Monoclinic Sn2Ge2S6SeTe from first principles

This crystal was built from Sn4S6SeTe (R3m; itself made from SnS2 by substitution) by replacing 50% of the Sn by Ge in an ordered pattern.

Structure relaxed by PBEsol in the program GPAW. Relaxed separately: the machine-learned potential PET-OMat-S and r2SCAN (VASP).

Computing times, on virtual CPUs of a shared Intel Xeon server
Method | k-points | One run
PBEsol (GPAW) | 5×5×5 | 3.6 min on 4 CPUs
r2SCAN (VASP) | 5×5×5 | not given
PET-OMat-S | n/a | under 1 s on 1 CPU
One run is the wall time to compute the 12-atom cell from scratch, at fixed geometry with those k-points, plus any analysis of its bands, orbitals and charges, which differs between methods.

The formation energy's elemental references include the S8 molecule.

Monoclinic, Cm (No. 8), with a = 12.401 Å, b = 7.114 Å, c = 7.329 Å, β = 123.5°
S 2a (0.6234, 0, 0.853), 4b (0.3884, 0.253, 0.393), 2a (0.1250, 0, 0.401), 4b (0.3598, 0.254, 0.862)
Se 2a (0.1119, 0, 0.870)
Sn 2a (0.3707, 0, 0.122), 2a (0.3747, 0, 0.629)
Ge 4b (0.1259, 0.248, 0.628)
Te 2a (0.6460, 0, 0.358)

Ge has 4 S at 2.42 to 2.46, 1 Se at 2.57 and 1 Te at 2.79 Å.

Property | Method and value
Formation energy (eV/atom) | PBEsol gives −0.280, PET-OMat-S gives −0.218, r2SCAN gives −0.283
Volume per atom (Å³) | PBEsol gives 22.45, PET-OMat-S gives 23.76, r2SCAN gives 23.30
Bulk modulus (GPa) | PET-OMat-S gives 40

It has no band gap in PBEsol.

At 0 K, PET-OMat-S finds no imaginary vibration at the zone centre. Its PBEsol energy of mixing from Sn4S6SeTe and Ge4S6SeTe in the R3m structure is +11 meV/atom.